Relaxed structures: InCu3O2

Films of InCu3O2 with (0001) faces were cut to different thicknesses. Each has the bulk's composition, and bare surfaces. Indices refer to the conventional cell of the ordered crystal (R-3m). The in-plane lattice was held at the bulk's, and all atoms relaxed.

InCu3O2 (R-3m), relaxed in PBE (Quantum ESPRESSO):
{"group": "R-3m", "cell": {"a": 5.898, "c": 9.808}, "sites": [["Cu", "9e", 0, 0.5, 0], ["In", "3a", 0, 0, 0], ["O", "6c", 0, 0, 0.2583]]}

The (0001) surface of InCu3O2 (R-3m), 6.5 Å film, relaxed in PBE (Quantum ESPRESSO):
12
Lattice="5.8969 0 0 -2.9484 5.1068 0 0 0 17.7076" pbc="T T F"
O 0 0 6.829
In 2.948 1.702 7.018
Cu 0 1.667 7.611
Cu -1.505 4.273 7.611
Cu 1.505 4.273 7.611
O 0 3.405 8.289
O 2.948 1.702 9.419
Cu 1.444 0.834 10.097
Cu 4.453 0.834 10.097
Cu 2.948 3.44 10.097
In 0 3.405 10.69
O 0 0 10.879

The (0001) surface of InCu3O2 (R-3m), 9.8 Å film, relaxed in PBE (Quantum ESPRESSO):
18
Lattice="5.8969 0 0 -2.9484 5.1068 0 0 0 20.9789" pbc="T T F"
O 0 0 6.579
Cu 0 1.675 7.325
In 2.948 1.702 7.315
Cu -1.498 4.269 7.325
Cu 1.498 4.269 7.325
O 0 3.405 8.001
O 2.948 1.702 9.714
Cu 1.474 0.851 10.489
Cu 4.423 0.851 10.489
In 0 3.405 10.489
Cu 2.948 3.405 10.489
O 0 0 11.265
O 0 3.405 12.978
In 0 0 13.664
Cu 2.948 0.027 13.654
Cu 1.498 2.54 13.654
Cu 4.399 2.54 13.654
O 2.948 1.702 14.4

The (0001) surface of InCu3O2 (R-3m), 13.1 Å film, relaxed in PBE (Quantum ESPRESSO):
24
Lattice="5.8969 0 0 -2.9484 5.1068 0 0 0 24.2501" pbc="T T F"
O 0 0 6.793
In 2.948 1.702 6.948
Cu 0 1.672 7.558
Cu -1.5 4.271 7.558
Cu 1.5 4.271 7.558
O 0 3.405 8.215
O 2.948 1.702 9.363
Cu 1.455 0.84 10.069
Cu 4.442 0.84 10.069
Cu 2.948 3.427 10.069
In 0 3.405 10.774
O 0 0 10.872
O 0 3.405 13.378
In 0 0 13.476
Cu -1.455 2.565 14.181
Cu 1.455 2.565 14.181
Cu 0 5.085 14.181
O 2.948 1.702 14.887
O 0 0 16.035
Cu 0 1.733 16.692
Cu -1.448 4.241 16.692
Cu 1.448 4.241 16.692
In 2.948 1.702 17.302
O 0 3.405 17.457
